Relaxed structures: W3MoS3Se5

Biaxial strain was applied to W3MoS3Se5 in the (0001) plane. Positive strain is tensile. The atoms and the rest of the lattice relaxed, so that the only stress is the imposed one.

W3MoS3Se5 (P3m1), -1.2% biaxial strain in the (0001) plane, relaxed in PBE+D3(BJ) (VASP):
{"group": "P3m1", "cell": {"a": 3.191, "c": 25.188}, "sites": [["Mo", "1a", 0, 0, 0.1244], ["S", "1a", 0, 0, 0.3098], ["S", "1a", 0, 0, 0.9389], ["S", "1b", "1/3", "2/3", 0.6908], ["Se", "1a", 0, 0, 0.4401], ["Se", "1a", 0, 0, 0.8086], ["Se", "1b", "1/3", "2/3", 0.0566], ["Se", "1b", "1/3", "2/3", 0.1922], ["Se", "1b", "1/3", "2/3", 0.5606], ["W", "1a", 0, 0, 0.6293], ["W", "1b", "1/3", "2/3", 0.3714], ["W", "1b", "1/3", "2/3", 0.8773]]}

W3MoS3Se5 (P3m1), -2.4% biaxial strain in the (0001) plane, relaxed in PBE+D3(BJ) (VASP):
{"group": "P3m1", "cell": {"a": 3.152, "c": 25.297}, "sites": [["Mo", "1a", 0, 0, 0.1244], ["S", "1a", 0, 0, 0.3096], ["S", "1a", 0, 0, 0.9391], ["S", "1b", "1/3", "2/3", 0.6912], ["Se", "1a", 0, 0, 0.4404], ["Se", "1a", 0, 0, 0.8083], ["Se", "1b", "1/3", "2/3", 0.0563], ["Se", "1b", "1/3", "2/3", 0.1925], ["Se", "1b", "1/3", "2/3", 0.5603], ["W", "1a", 0, 0, 0.6293], ["W", "1b", "1/3", "2/3", 0.3715], ["W", "1b", "1/3", "2/3", 0.8773]]}

W3MoS3Se5 (P3m1), -3.6% biaxial strain in the (0001) plane, relaxed in PBE+D3(BJ) (VASP):
{"group": "P3m1", "cell": {"a": 3.113, "c": 25.415}, "sites": [["Mo", "1a", 0, 0, 0.1244], ["S", "1a", 0, 0, 0.3093], ["S", "1a", 0, 0, 0.9394], ["S", "1b", "1/3", "2/3", 0.6915], ["Se", "1a", 0, 0, 0.4407], ["Se", "1a", 0, 0, 0.8079], ["Se", "1b", "1/3", "2/3", 0.056], ["Se", "1b", "1/3", "2/3", 0.1928], ["Se", "1b", "1/3", "2/3", 0.56], ["W", "1a", 0, 0, 0.6294], ["W", "1b", "1/3", "2/3", 0.3715], ["W", "1b", "1/3", "2/3", 0.8772]]}

W3MoS3Se5 (P3m1), -3.6% biaxial strain in the (0001) plane, other dimensions held, relaxed in PBE+D3(BJ) (VASP):
{"group": "P3m1", "cell": {"a": 3.113, "c": 25.074}, "sites": [["Mo", "1a", 0, 0, 0.1244], ["S", "1a", 0, 0, 0.3084], ["S", "1a", 0, 0, 0.9402], ["S", "1b", "1/3", "2/3", 0.6923], ["Se", "1a", 0, 0, 0.4414], ["Se", "1a", 0, 0, 0.8072], ["Se", "1b", "1/3", "2/3", 0.0552], ["Se", "1b", "1/3", "2/3", 0.1936], ["Se", "1b", "1/3", "2/3", 0.5593], ["W", "1a", 0, 0, 0.6294], ["W", "1b", "1/3", "2/3", 0.3713], ["W", "1b", "1/3", "2/3", 0.8773]]}
